Monoclinic GaAl3B2N6 from first principles

The starting structure is that of AlN (P6_3mc), with 1/6 of the Al replaced by Ga and 1/3 of the Al replaced by B in one ordered arrangement.

PBE: plane-wave DFT (our DFT code), gave the structure
HSE06: hybrid DFT (VASP), at the PBE geometry
PET-OMAD-S+D3(BJ): machine-learned potential, relaxed for itself

Computing times, on virtual CPUs of a shared Intel Xeon (Granite Rapids) server
Method | k-points | One run
PBE (our DFT code) | 8×8×4 | 95 s on 1 CPU
SCAN (GPAW) | 8×8×4 | not given
HSE06 (VASP) | 5×5×2 | not given
PET-OMAD-S+D3(BJ) | n/a | under 1 s on 1 CPU
One run is the wall time to compute the 12-atom cell from scratch, at fixed geometry with those k-points, plus any analysis of its bands, orbitals and charges, which differs between methods.

The crystal is monoclinic, Cm (No. 8), with a = 10.954 Å, b = 2.953 Å, c = 6.996 Å, β = 104.2°. Its sites are B 2a (0.1185, 0, 0.232), 2a (0.0538, 0, 0.586); N 2a (0.8407, 0, 0.823), 2a (0.2289, 0, 0.123), 2a (0.5359, 0, 0.164), 2a (0.9167, 0, 0.452), 2a (0.1616, 0, 0.463), 2a (0.5742, 0, 0.722); Al 2a (0.7121, 0, 0.952), 2a (0.3983, 0, 0.286), 2a (0.7677, 0, 0.554); Ga 2a (0.4516, 0, 0.882).

Band gap (eV): PBE gives 3.95, HSE06 gives 5.32
Formation energy (eV/atom): PBE gives −0.918, PET-OMAD-S+D3(BJ) gives −1.149
Volume per atom (Å³): PBE gives 9.14, PET-OMAD-S+D3(BJ) gives 8.82
Mean static permittivity: PBE gives 13.7
Bulk modulus (GPa): PBE gives 223, PET-OMAD-S+D3(BJ) gives 239

In PBE the gap is direct; the valence edge is mainly N p.

At 0 K, PBE finds no imaginary vibration at the zone centre.